Relaxed structures: ScRu2P2

In ScRu2P2, every Sc atom was replaced by Ti, Y or Hf. Each began in the structure of ScRu2P2, and the atoms and the lattice relaxed within its symmetry.

ScRu2P2 (I4/mmm), relaxed in LDA (GPAW):
{"group": "I4/mmm", "cell": {"a": 3.942, "c": 9.139}, "sites": [["P", "4e", 0, 0, 0.3787], ["Ru", "4d", 0, 0.5, 0.25], ["Sc", "2a", 0, 0, 0]]}

ScRu2P2 (I4/mmm), relaxed in rSCAN (VASP):
{"group": "I4/mmm", "cell": {"a": 3.995, "c": 9.218}, "sites": [["P", "4e", 0, 0, 0.3786], ["Ru", "4d", 0, 0.5, 0.25], ["Sc", "2a", 0, 0, 0]]}

ScRu2P2 (I4/mmm), relaxed in TM (VASP):
{"group": "I4/mmm", "cell": {"a": 3.976, "c": 9.204}, "sites": [["P", "4e", 0, 0, 0.3794], ["Ru", "4d", 0, 0.5, 0.25], ["Sc", "2a", 0, 0, 0]]}

TiRu2P2 (I4/mmm), unstable to distortion according to a learned potential, relaxed in PBEsol (our DFT code):
{"group": "I4/mmm", "cell": {"a": 3.911, "c": 9.106}, "sites": [["P", "4e", 0, 0, 0.3816], ["Ru", "4d", 0, 0.5, 0.25], ["Ti", "2a", 0, 0, 0]]}

TiRu2P2 (I4/mmm), unstable to distortion according to a learned potential, relaxed in LDA (GPAW):
{"group": "I4/mmm", "cell": {"a": 3.885, "c": 9.064}, "sites": [["P", "4e", 0, 0, 0.3818], ["Ru", "4d", 0, 0.5, 0.25], ["Ti", "2a", 0, 0, 0]]}

TiRu2P2 (I4/mmm), unstable to distortion according to a learned potential, relaxed in rSCAN (VASP):
{"group": "I4/mmm", "cell": {"a": 3.935, "c": 9.12}, "sites": [["P", "4e", 0, 0, 0.3821], ["Ru", "4d", 0, 0.5, 0.25], ["Ti", "2a", 0, 0, 0]]}

TiRu2P2 (I4/mmm), unstable to distortion according to a learned potential, relaxed in TM (VASP):
{"group": "I4/mmm", "cell": {"a": 3.915, "c": 9.114}, "sites": [["P", "4e", 0, 0, 0.3826], ["Ru", "4d", 0, 0.5, 0.25], ["Ti", "2a", 0, 0, 0]]}

YRu2P2 (I4/mmm), relaxed in rSCAN (VASP):
{"group": "I4/mmm", "cell": {"a": 4.036, "c": 9.553}, "sites": [["P", "4e", 0, 0, 0.3746], ["Ru", "4d", 0, 0.5, 0.25], ["Y", "2a", 0, 0, 0]]}

YRu2P2 (I4/mmm), relaxed in TM (VASP):
{"group": "I4/mmm", "cell": {"a": 4.016, "c": 9.505}, "sites": [["P", "4e", 0, 0, 0.3763], ["Ru", "4d", 0, 0.5, 0.25], ["Y", "2a", 0, 0, 0]]}

HfRu2P2 (I4/mmm), relaxed in PBEsol (our DFT code):
{"group": "I4/mmm", "cell": {"a": 3.937, "c": 9.221}, "sites": [["Hf", "2a", 0, 0, 0], ["P", "4e", 0, 0, 0.3816], ["Ru", "4d", 0, 0.5, 0.25]]}

HfRu2P2 (I4/mmm), relaxed in LDA (GPAW):
{"group": "I4/mmm", "cell": {"a": 3.91, "c": 9.181}, "sites": [["Hf", "2a", 0, 0, 0], ["P", "4e", 0, 0, 0.3818], ["Ru", "4d", 0, 0.5, 0.25]]}

HfRu2P2 (I4/mmm), relaxed in rSCAN (VASP):
{"group": "I4/mmm", "cell": {"a": 3.959, "c": 9.22}, "sites": [["Hf", "2a", 0, 0, 0], ["P", "4e", 0, 0, 0.3823], ["Ru", "4d", 0, 0.5, 0.25]]}

HfRu2P2 (I4/mmm), relaxed in TM (VASP):
{"group": "I4/mmm", "cell": {"a": 3.937, "c": 9.226}, "sites": [["Hf", "2a", 0, 0, 0], ["P", "4e", 0, 0, 0.3827], ["Ru", "4d", 0, 0.5, 0.25]]}

TiRu2P2 (I4/mmm), held on the lattice of ScRu2P2, relaxed in r2SCAN (our DFT code):
{"group": "I4/mmm", "cell": {"a": 3.989, "c": 9.223}, "sites": [["P", "4e", 0, 0, 0.3804], ["Ru", "4d", 0, 0.5, 0.25], ["Ti", "2a", 0, 0, 0]]}

TiRu2P2 (I4/mmm), held on the lattice of ScRu2P2, relaxed in PBEsol (our DFT code):
{"group": "I4/mmm", "cell": {"a": 3.969, "c": 9.19}, "sites": [["P", "4e", 0, 0, 0.3805], ["Ru", "4d", 0, 0.5, 0.25], ["Ti", "2a", 0, 0, 0]]}

TiRu2P2 (I4/mmm), held on the lattice of ScRu2P2, relaxed in LDA (GPAW):
{"group": "I4/mmm", "cell": {"a": 3.942, "c": 9.14}, "sites": [["P", "4e", 0, 0, 0.3806], ["Ru", "4d", 0, 0.5, 0.25], ["Ti", "2a", 0, 0, 0]]}

TiRu2P2 (I4/mmm), held on the lattice of ScRu2P2, relaxed in rSCAN (VASP):
{"group": "I4/mmm", "cell": {"a": 3.995, "c": 9.218}, "sites": [["P", "4e", 0, 0, 0.3809], ["Ru", "4d", 0, 0.5, 0.25], ["Ti", "2a", 0, 0, 0]]}

TiRu2P2 (I4/mmm), held on the lattice of ScRu2P2, relaxed in TM (VASP):
{"group": "I4/mmm", "cell": {"a": 3.976, "c": 9.204}, "sites": [["P", "4e", 0, 0, 0.3815], ["Ru", "4d", 0, 0.5, 0.25], ["Ti", "2a", 0, 0, 0]]}
